Relaxed structures: Ga2AlP3

Biaxial strain was applied to Ga2AlP3 in the (001) plane. Positive strain is tensile. The atoms and the rest of the lattice relaxed, so that the only stress is the imposed one.

Ga2AlP3 (I-4m2), relaxed in r2SCAN (VASP):
{"group": "I-4m2", "cell": {"a": 3.861, "c": 16.359}, "sites": [["Al", "2a", 0, 0, 0], ["Ga", "4e", 0, 0, 0.3331], ["P", "2c", 0, 0.5, 0.25], ["P", "4f", 0, 0.5, 0.5833]]}

Ga2AlP3 (I-4m2), relaxed in WC (GPAW):
{"group": "I-4m2", "cell": {"a": 3.877, "c": 16.418}, "sites": [["Al", "2a", 0, 0, 0], ["Ga", "4e", 0, 0, 0.3334], ["P", "2c", 0, 0.5, 0.25], ["P", "4f", 0, 0.5, 0.5826]]}

Ga2AlP3 (I-4m2), -0.75% biaxial strain in the (001) plane, relaxed in r2SCAN (VASP):
{"group": "I-4m2", "cell": {"a": 3.831, "c": 16.471}, "sites": [["Al", "2a", 0, 0, 0], ["Ga", "4e", 0, 0, 0.3331], ["P", "2c", 0, 0.5, 0.25], ["P", "4f", 0, 0.5, 0.5834]]}

Ga2AlP3 (I-4m2), -0.75% biaxial strain in the (001) plane, relaxed in WC (GPAW):
{"group": "I-4m2", "cell": {"a": 3.848, "c": 16.538}, "sites": [["Al", "2a", 0, 0, 0], ["Ga", "4e", 0, 0, 0.3334], ["P", "2c", 0, 0.5, 0.25], ["P", "4f", 0, 0.5, 0.5827]]}

Ga2AlP3 (I-4m2), +0.75% biaxial strain in the (001) plane, relaxed in r2SCAN (VASP):
{"group": "I-4m2", "cell": {"a": 3.889, "c": 16.251}, "sites": [["Al", "2a", 0, 0, 0], ["Ga", "4e", 0, 0, 0.3331], ["P", "2c", 0, 0.5, 0.25], ["P", "4f", 0, 0.5, 0.5832]]}

Ga2AlP3 (I-4m2), +0.75% biaxial strain in the (001) plane, relaxed in WC (GPAW):
{"group": "I-4m2", "cell": {"a": 3.906, "c": 16.295}, "sites": [["Al", "2a", 0, 0, 0], ["Ga", "4e", 0, 0, 0.3335], ["P", "2c", 0, 0.5, 0.25], ["P", "4f", 0, 0.5, 0.5826]]}

Ga2AlP3 (I-4m2), +1.5% biaxial strain in the (001) plane, relaxed in r2SCAN (VASP):
{"group": "I-4m2", "cell": {"a": 3.918, "c": 16.138}, "sites": [["Al", "2a", 0, 0, 0], ["Ga", "4e", 0, 0, 0.3332], ["P", "2c", 0, 0.5, 0.25], ["P", "4f", 0, 0.5, 0.5832]]}

Ga2AlP3 (I-4m2), +1.5% biaxial strain in the (001) plane, relaxed in WC (GPAW):
{"group": "I-4m2", "cell": {"a": 3.936, "c": 16.171}, "sites": [["Al", "2a", 0, 0, 0], ["Ga", "4e", 0, 0, 0.3335], ["P", "2c", 0, 0.5, 0.25], ["P", "4f", 0, 0.5, 0.5825]]}

Ga2AlP3 (I-4m2), +1.5% biaxial strain in the (001) plane, other dimensions held, relaxed in r2SCAN (VASP):
{"group": "I-4m2", "cell": {"a": 3.918, "c": 16.355}, "sites": [["Al", "2a", 0, 0, 0], ["Ga", "4e", 0, 0, 0.3332], ["P", "2c", 0, 0.5, 0.25], ["P", "4f", 0, 0.5, 0.5832]]}

Ga2AlP3 (I-4m2), +1.5% biaxial strain in the (001) plane, other dimensions held, relaxed in WC (GPAW):
{"group": "I-4m2", "cell": {"a": 3.936, "c": 16.418}, "sites": [["Al", "2a", 0, 0, 0], ["Ga", "4e", 0, 0, 0.3335], ["P", "2c", 0, 0.5, 0.25], ["P", "4f", 0, 0.5, 0.5826]]}
